Relaxed structures: MoPd12Au3

One point defect at a time was put into MoPd12Au3: Pd vacancy (site 2 of 5); Au-on-Pd antisite (site 4 of 5); Pd vacancy (site 5 of 5). The perfect cell has 32 atoms. Its lattice was held, and the atoms relaxed.

MoPd12Au3 (P4/mmm), relaxed in r2SCAN:
{"group": "P4/mmm", "cell": {"a": 3.941, "c": 15.84}, "sites": [["Au", "1b", 0, 0, 0.5], ["Au", "2g", 0, 0, 0.248], ["Mo", "1a", 0, 0, 0], ["Pd", "1c", 0.5, 0.5, 0], ["Pd", "1d", 0.5, 0.5, 0.5], ["Pd", "2h", 0.5, 0.5, 0.2462], ["Pd", "4i", 0, 0.5, 0.1174], ["Pd", "4i", 0, 0.5, 0.374]]}

A neutral Pd vacancy (site 2 of 5) in MoPd12Au3 (P4/mmm), 32-atom cell, relaxed in r2SCAN:
{"group": "I4/mmm", "cell": {"a": 5.573, "c": 31.679}, "sites": [["Au", "4c", 0, 0.5, 0], ["Au", "8g", 0, 0.5, 0.1252], ["Mo", "4d", 0, 0.5, 0.25], ["Pd", "2a", 0, 0, 0], ["Pd", "4e", 0, 0, 0.1263], ["Pd", "4e", 0, 0, 0.2502], ["Pd", "4e", 0, 0, 0.3738], ["Pd", "16m", 0.2475, 0.2475, 0.4382], ["Pd", "16m", 0.2497, 0.2497, 0.1911]]}

A neutral Au-on-Pd antisite (site 4 of 5) in MoPd12Au3 (P4/mmm), 32-atom cell, relaxed in r2SCAN:
32
Lattice="-3.941 3.941 0 -3.941 -3.941 0 3.941 0 15.8397" pbc="T T T"
Au -3.941 -1.97 1.919
Pd -5.911 0 1.86
Pd -1.97 0 1.86
Pd -3.941 1.97 1.855
Pd -1.964 -1.97 3.924
Pd -1.977 1.97 3.924
Au -3.941 0.016 3.957
Au 0 -0.016 3.957
Pd -3.941 -1.97 5.937
Pd -5.911 0 5.941
Pd -1.97 0 5.941
Pd -3.941 1.97 5.944
Pd -1.971 -1.97 7.928
Au -3.941 -0.001 7.928
Au 0 0.001 7.928
Pd -1.97 1.97 7.928
Pd 0 -1.97 9.914
Pd -1.97 0 9.915
Pd 1.97 0 9.915
Pd 0 1.97 9.916
Pd -1.968 -1.97 11.928
Au -3.941 0 11.901
Au 0 0 11.901
Pd -1.973 1.97 11.928
Pd 0 -1.97 13.966
Pd -1.97 0 13.959
Pd 1.97 0 13.959
Pd 0 1.97 13.96
Pd -1.965 -1.97 15.819
Pd 1.965 -1.97 15.819
Mo 0 0.049 15.791
Mo 0 3.892 15.791

A neutral Pd vacancy (site 5 of 5) in MoPd12Au3 (P4/mmm), 32-atom cell, relaxed in r2SCAN:
31
Lattice="-3.941 3.941 0 -3.941 -3.941 0 3.941 0 15.8397" pbc="T T T"
Pd -1.972 -1.97 0.022
Mo -3.941 0.003 0.019
Mo 0 -0.003 0.019
Pd -1.969 1.97 0.022
Pd -3.941 -1.97 1.896
Pd -5.911 0 1.896
Pd -1.97 0 1.896
Pd -3.941 1.97 1.888
Pd -1.951 -1.97 3.943
Pd -1.989 1.97 3.943
Au -3.941 -0.057 3.991
Au 0 0.057 3.991
Pd -5.911 0 5.92
Pd -1.97 0 5.92
Pd -3.941 1.97 5.916
Pd -1.976 -1.97 7.857
Au -3.941 -0.033 7.859
Au 0 0.033 7.859
Pd -1.965 1.97 7.857
Pd 0 -1.97 9.89
Pd -1.97 0 9.87
Pd 1.97 0 9.87
Pd 0 1.97 9.876
Pd -1.966 -1.97 11.928
Au -3.941 -0.004 11.896
Au 0 0.004 11.896
Pd -1.975 1.97 11.928
Pd 0 -1.97 13.991
Pd -1.97 0 13.992
Pd 1.97 0 13.992
Pd 0 1.97 13.987
